Relaxed structures: Li2TlPBr6

In Li2TlPBr6, every Li atom was replaced by Na, K or Ag. Each began in the structure of Li2TlPBr6, and the atoms and the lattice relaxed within its symmetry.

Li2TlPBr6 (R-3), relaxed in r2SCAN (our DFT code):
{"group": "R-3", "cell": {"a": 6.692, "c": 23.309}, "sites": [["Br", "18f", 0.0023, 0.3174, 0.4361], ["Li", "6c", 0, 0, 0.1692], ["P", "3b", 0, 0, 0.5], ["Tl", "3a", 0, 0, 0]]}

Li2TlPBr6 (R-3), relaxed in AM05 (VASP):
{"group": "R-3", "cell": {"a": 6.682, "c": 23.251}, "sites": [["Br", "18f", 0.0013, 0.6864, 0.5635], ["Li", "6c", 0, 0, 0.1691], ["P", "3b", 0, 0, 0.5], ["Tl", "3a", 0, 0, 0]]}

Li2TlPBr6 (R-3), relaxed in optPBE-vdW (VASP):
{"group": "R-3", "cell": {"a": 6.747, "c": 23.229}, "sites": [["Br", "18f", 0.0085, 0.3216, 0.435], ["Li", "6c", 0, 0, 0.1688], ["P", "3b", 0, 0, 0.5], ["Tl", "3a", 0, 0, 0]]}

Na2TlPBr6 (R-3), relaxed in PBEsol (our DFT code):
{"group": "R-3", "cell": {"a": 7.076, "c": 22.206}, "sites": [["Br", "18f", 0.0261, 0.7198, 0.568], ["Na", "6c", 0, 0, 0.1794], ["P", "3b", 0, 0, 0.5], ["Tl", "3a", 0, 0, 0]]}

Na2TlPBr6 (R-3), relaxed in AM05 (VASP):
{"group": "R-3", "cell": {"a": 7.168, "c": 22.613}, "sites": [["Br", "18f", 0.0283, 0.3049, 0.5666], ["Na", "6c", 0, 0, 0.1801], ["P", "3b", 0, 0, 0.5], ["Tl", "3a", 0, 0, 0]]}

Na2TlPBr6 (R-3), relaxed in optPBE-vdW (VASP):
{"group": "R-3", "cell": {"a": 7.156, "c": 22.469}, "sites": [["Br", "18f", 0.0023, 0.2982, 0.5694], ["Na", "6c", 0, 0, 0.1722], ["P", "3b", 0, 0, 0.5], ["Tl", "3a", 0, 0, 0]]}

K2TlPBr6 (R-3), relaxed in r2SCAN (our DFT code):
{"group": "R-3", "cell": {"a": 7.638, "c": 21.534}, "sites": [["Br", "18f", 0.0247, 0.4392, 0.2362], ["K", "6c", 0, 0, 0.208], ["P", "3b", 0, 0, 0.5], ["Tl", "3a", 0, 0, 0]]}

K2TlPBr6 (R-3), relaxed in PBEsol (our DFT code):
{"group": "R-3", "cell": {"a": 7.527, "c": 21.243}, "sites": [["Br", "18f", 0.0224, 0.443, 0.2365], ["K", "6c", 0, 0, 0.2093], ["P", "3b", 0, 0, 0.5], ["Tl", "3a", 0, 0, 0]]}

K2TlPBr6 (R-3), relaxed in AM05 (VASP):
{"group": "R-3", "cell": {"a": 7.634, "c": 21.517}, "sites": [["Br", "18f", 0.0261, 0.5821, 0.2359], ["K", "6c", 0, 0, 0.2086], ["P", "3b", 0, 0, 0.5], ["Tl", "3a", 0, 0, 0]]}

K2TlPBr6 (R-3), relaxed in optPBE-vdW (VASP):
{"group": "R-3", "cell": {"a": 7.811, "c": 20.65}, "sites": [["Br", "18f", 0.033, 0.604, 0.2401], ["K", "6c", 0, 0, 0.2092], ["P", "3b", 0, 0, 0.5], ["Tl", "3a", 0, 0, 0]]}

Ag2TlPBr6 (R-3), unstable to distortion according to a learned potential, relaxed in PBEsol (our DFT code):
{"group": "R-3", "cell": {"a": 6.862, "c": 22.096}, "sites": [["Ag", "6c", 0, 0, 0.164], ["Br", "18f", 0.0069, 0.3077, 0.4318], ["P", "3b", 0, 0, 0.5], ["Tl", "3a", 0, 0, 0]]}

Ag2TlPBr6 (R-3), unstable to distortion according to a learned potential, relaxed in AM05 (VASP):
{"group": "R-3", "cell": {"a": 6.939, "c": 22.624}, "sites": [["Ag", "6c", 0, 0, 0.1697], ["Br", "18f", 0.0024, 0.698, 0.566], ["P", "3b", 0, 0, 0.5], ["Tl", "3a", 0, 0, 0]]}

Ag2TlPBr6 (R-3), unstable to distortion according to a learned potential, relaxed in optPBE-vdW (VASP):
{"group": "R-3", "cell": {"a": 7.067, "c": 22.13}, "sites": [["Ag", "6c", 0, 0, 0.1644], ["Br", "18f", 0.0144, 0.7066, 0.4297], ["P", "3b", 0, 0, 0.5], ["Tl", "3a", 0, 0, 0]]}
